Relaxed structures: Ti4AlN3

The amount of Pd in Ti4AlN3 was varied, by putting it in place of one Al atom in cells of 64 and 32 atoms. In each cell the atoms and the lattice relaxed.

Pd substituting for Al in Ti4AlN3 (P63/mmc), 12.5% Pd, relaxed in r2SCAN (our DFT code):
{"group": "P-6m2", "cell": {"a": 5.955, "c": 23.448}, "sites": [["Al", "1f", "2/3", "1/3", 0.5], ["Al", "3j", 0.0053, 0.5026, 0], ["Al", "3k", 0.1668, 0.3336, 0.5], ["N", "2g", 0, 0, 0.3554], ["N", "2h", "1/3", "2/3", 0.2505], ["N", "2i", "2/3", "1/3", 0.1445], ["N", "6n", 0.1675, 0.3349, 0.1446], ["N", "6n", 0.3337, 0.1669, 0.2503], ["N", "6n", 0.5, 0.0001, 0.3553], ["Pd", "1a", 0, 0, 0], ["Ti", "2g", 0, 0, 0.1958], ["Ti", "2h", "1/3", "2/3", 0.097], ["Ti", "2h", "1/3", "2/3", 0.4046], ["Ti", "2i", "2/3", "1/3", 0.3042], ["Ti", "6n", 0.0002, 0.5001, 0.1964], ["Ti", "6n", 0.1666, 0.3332, 0.3038], ["Ti", "6n", 0.3325, 0.1662, 0.096], ["Ti", "6n", 0.3332, 0.1666, 0.4047]]}

Pd substituting for Al in Ti4AlN3 (P63/mmc), 12.5% Pd, relaxed in PBEsol (our DFT code):
{"group": "P-6m2", "cell": {"a": 5.92, "c": 23.31}, "sites": [["Al", "1f", "2/3", "1/3", 0.5], ["Al", "3j", 0.005, 0.5025, 0], ["Al", "3k", 0.1668, 0.3336, 0.5], ["N", "2g", 0, 0, 0.3557], ["N", "2h", "1/3", "2/3", 0.2505], ["N", "2i", "2/3", "1/3", 0.1444], ["N", "6n", 0.1675, 0.3351, 0.1444], ["N", "6n", 0.3337, 0.1669, 0.2503], ["N", "6n", 0.5, 0, 0.3556], ["Pd", "1a", 0, 0, 0], ["Ti", "2g", 0, 0, 0.196], ["Ti", "2h", "1/3", "2/3", 0.0973], ["Ti", "2h", "1/3", "2/3", 0.4043], ["Ti", "2i", "2/3", "1/3", 0.3041], ["Ti", "6n", 0.0004, 0.5002, 0.1964], ["Ti", "6n", 0.1666, 0.3332, 0.3037], ["Ti", "6n", 0.3318, 0.1659, 0.0964], ["Ti", "6n", 0.3333, 0.1666, 0.4043]]}

Pd substituting for Al in Ti4AlN3 (P63/mmc), 12.5% Pd, relaxed in vdW-DF2 (VASP):
{"group": "P-6m2", "cell": {"a": 6.096, "c": 23.785}, "sites": [["Al", "1f", "2/3", "1/3", 0.5], ["Al", "3j", 0.0057, 0.5029, 0], ["Al", "3k", 0.1668, 0.3337, 0.5], ["N", "2g", 0, 0, 0.3564], ["N", "2h", "1/3", "2/3", 0.2507], ["N", "2i", "2/3", "1/3", 0.1441], ["N", "6n", 0.1675, 0.335, 0.144], ["N", "6n", 0.3336, 0.1668, 0.2506], ["N", "6n", 0.5, 0.0001, 0.3563], ["Pd", "1a", 0, 0, 0], ["Ti", "2g", 0, 0, 0.1958], ["Ti", "2h", "1/3", "2/3", 0.0962], ["Ti", "2h", "1/3", "2/3", 0.4058], ["Ti", "2i", "2/3", "1/3", 0.3048], ["Ti", "6n", 0.0003, 0.5001, 0.1964], ["Ti", "6n", 0.1665, 0.333, 0.3043], ["Ti", "6n", 0.3332, 0.1666, 0.4059], ["Ti", "6n", 0.3333, 0.1666, 0.0954]]}

Pd substituting for Al in Ti4AlN3 (P63/mmc), 12.5% Pd, relaxed in r2SCAN+SOC (our DFT code):
{"group": "P-6m2", "cell": {"a": 5.956, "c": 23.447}, "sites": [["Al", "1f", "2/3", "1/3", 0.5], ["Al", "3j", 0.0053, 0.5026, 0], ["Al", "3k", 0.1668, 0.3336, 0.5], ["N", "2g", 0, 0, 0.3554], ["N", "2h", "1/3", "2/3", 0.2505], ["N", "2i", "2/3", "1/3", 0.1445], ["N", "6n", 0.1675, 0.335, 0.1446], ["N", "6n", 0.3337, 0.1668, 0.2503], ["N", "6n", 0.5, 0.0001, 0.3553], ["Pd", "1a", 0, 0, 0], ["Ti", "2g", 0, 0, 0.1958], ["Ti", "2h", "1/3", "2/3", 0.0971], ["Ti", "2h", "1/3", "2/3", 0.4046], ["Ti", "2i", "2/3", "1/3", 0.3042], ["Ti", "6n", 0.0001, 0.5001, 0.1964], ["Ti", "6n", 0.1666, 0.3331, 0.3037], ["Ti", "6n", 0.3325, 0.1662, 0.096], ["Ti", "6n", 0.3332, 0.1666, 0.4047]]}

Pd substituting for Al in Ti4AlN3 (P63/mmc), 12.5% Pd, relaxed in HSE06 (our DFT code):
{"group": "P-6m2", "cell": {"a": 5.928, "c": 23.306}, "sites": [["Al", "1f", "2/3", "1/3", 0.5], ["Al", "3j", 0.006, 0.503, 0], ["Al", "3k", 0.1668, 0.3336, 0.5], ["N", "2g", 0, 0, 0.3554], ["N", "2h", "1/3", "2/3", 0.2506], ["N", "2i", "2/3", "1/3", 0.1448], ["N", "6n", 0.1677, 0.3355, 0.145], ["N", "6n", 0.3338, 0.1669, 0.2504], ["N", "6n", 0.5001, 0.0002, 0.3553], ["Pd", "1a", 0, 0, 0], ["Ti", "2g", 0, 0, 0.1957], ["Ti", "2h", "1/3", "2/3", 0.0974], ["Ti", "2h", "1/3", "2/3", 0.4047], ["Ti", "2i", "2/3", "1/3", 0.3046], ["Ti", "6n", 0.0008, 0.5004, 0.1964], ["Ti", "6n", 0.1666, 0.3332, 0.3041], ["Ti", "6n", 0.3318, 0.1659, 0.0966], ["Ti", "6n", 0.3332, 0.1666, 0.4047]]}

Pd substituting for Al in Ti4AlN3 (P63/mmc), 25% Pd, relaxed in r2SCAN (our DFT code):
{"group": "P-6m2", "cell": {"a": 2.979, "c": 46.676}, "sites": [["Al", "1b", 0, 0, 0.5], ["Al", "2h", "1/3", "2/3", 0.2492], ["N", "2g", 0, 0, 0.1766], ["N", "2g", 0, 0, 0.3218], ["N", "2h", "1/3", "2/3", 0.071], ["N", "2h", "1/3", "2/3", 0.4274], ["N", "2i", "2/3", "1/3", 0.1239], ["N", "2i", "2/3", "1/3", 0.3746], ["Pd", "1a", 0, 0, 0], ["Ti", "2g", 0, 0, 0.0969], ["Ti", "2g", 0, 0, 0.4015], ["Ti", "2h", "1/3", "2/3", 0.1508], ["Ti", "2h", "1/3", "2/3", 0.3476], ["Ti", "2i", "2/3", "1/3", 0.0464], ["Ti", "2i", "2/3", "1/3", 0.2013], ["Ti", "2i", "2/3", "1/3", 0.2972], ["Ti", "2i", "2/3", "1/3", 0.452]]}

Pd substituting for Al in Ti4AlN3 (P63/mmc), 25% Pd, relaxed in PBEsol (our DFT code):
{"group": "P-6m2", "cell": {"a": 2.961, "c": 46.37}, "sites": [["Al", "1b", 0, 0, 0.5], ["Al", "2h", "1/3", "2/3", 0.2491], ["N", "2g", 0, 0, 0.1766], ["N", "2g", 0, 0, 0.3216], ["N", "2h", "1/3", "2/3", 0.0708], ["N", "2h", "1/3", "2/3", 0.4275], ["N", "2i", "2/3", "1/3", 0.1238], ["N", "2i", "2/3", "1/3", 0.3746], ["Pd", "1a", 0, 0, 0], ["Ti", "2g", 0, 0, 0.0969], ["Ti", "2g", 0, 0, 0.4014], ["Ti", "2h", "1/3", "2/3", 0.1506], ["Ti", "2h", "1/3", "2/3", 0.3477], ["Ti", "2i", "2/3", "1/3", 0.0465], ["Ti", "2i", "2/3", "1/3", 0.201], ["Ti", "2i", "2/3", "1/3", 0.2973], ["Ti", "2i", "2/3", "1/3", 0.4518]]}

Pd substituting for Al in Ti4AlN3 (P63/mmc), 25% Pd, relaxed in vdW-DF2 (VASP):
{"group": "P-6m2", "cell": {"a": 3.049, "c": 47.434}, "sites": [["Al", "1b", 0, 0, 0.5], ["Al", "2h", "1/3", "2/3", 0.2497], ["N", "2g", 0, 0, 0.1778], ["N", "2g", 0, 0, 0.3218], ["N", "2h", "1/3", "2/3", 0.0715], ["N", "2h", "1/3", "2/3", 0.428], ["N", "2i", "2/3", "1/3", 0.1248], ["N", "2i", "2/3", "1/3", 0.3749], ["Pd", "1a", 0, 0, 0], ["Ti", "2g", 0, 0, 0.0977], ["Ti", "2g", 0, 0, 0.4019], ["Ti", "2h", "1/3", "2/3", 0.1517], ["Ti", "2h", "1/3", "2/3", 0.3478], ["Ti", "2i", "2/3", "1/3", 0.0469], ["Ti", "2i", "2/3", "1/3", 0.2025], ["Ti", "2i", "2/3", "1/3", 0.2971], ["Ti", "2i", "2/3", "1/3", 0.4527]]}

Pd substituting for Al in Ti4AlN3 (P63/mmc), 25% Pd, relaxed in r2SCAN+SOC (our DFT code):
{"group": "P-6m2", "cell": {"a": 2.979, "c": 46.676}, "sites": [["Al", "1b", 0, 0, 0.5], ["Al", "2h", "1/3", "2/3", 0.2492], ["N", "2g", 0, 0, 0.1766], ["N", "2g", 0, 0, 0.3218], ["N", "2h", "1/3", "2/3", 0.0709], ["N", "2h", "1/3", "2/3", 0.4274], ["N", "2i", "2/3", "1/3", 0.1239], ["N", "2i", "2/3", "1/3", 0.3746], ["Pd", "1a", 0, 0, 0], ["Ti", "2g", 0, 0, 0.0969], ["Ti", "2g", 0, 0, 0.4015], ["Ti", "2h", "1/3", "2/3", 0.1507], ["Ti", "2h", "1/3", "2/3", 0.3476], ["Ti", "2i", "2/3", "1/3", 0.0464], ["Ti", "2i", "2/3", "1/3", 0.2013], ["Ti", "2i", "2/3", "1/3", 0.2972], ["Ti", "2i", "2/3", "1/3", 0.452]]}

Pd substituting for Al in Ti4AlN3 (P63/mmc), 25% Pd, relaxed in HSE06 (our DFT code):
{"group": "P-6m2", "cell": {"a": 2.964, "c": 46.389}, "sites": [["Al", "1b", 0, 0, 0.5], ["Al", "2h", "1/3", "2/3", 0.2492], ["N", "2g", 0, 0, 0.1764], ["N", "2g", 0, 0, 0.3218], ["N", "2h", "1/3", "2/3", 0.0706], ["N", "2h", "1/3", "2/3", 0.4274], ["N", "2i", "2/3", "1/3", 0.1237], ["N", "2i", "2/3", "1/3", 0.3746], ["Pd", "1a", 0, 0, 0], ["Ti", "2g", 0, 0, 0.0965], ["Ti", "2g", 0, 0, 0.4018], ["Ti", "2h", "1/3", "2/3", 0.1507], ["Ti", "2h", "1/3", "2/3", 0.3474], ["Ti", "2i", "2/3", "1/3", 0.046], ["Ti", "2i", "2/3", "1/3", 0.2013], ["Ti", "2i", "2/3", "1/3", 0.2971], ["Ti", "2i", "2/3", "1/3", 0.4521]]}
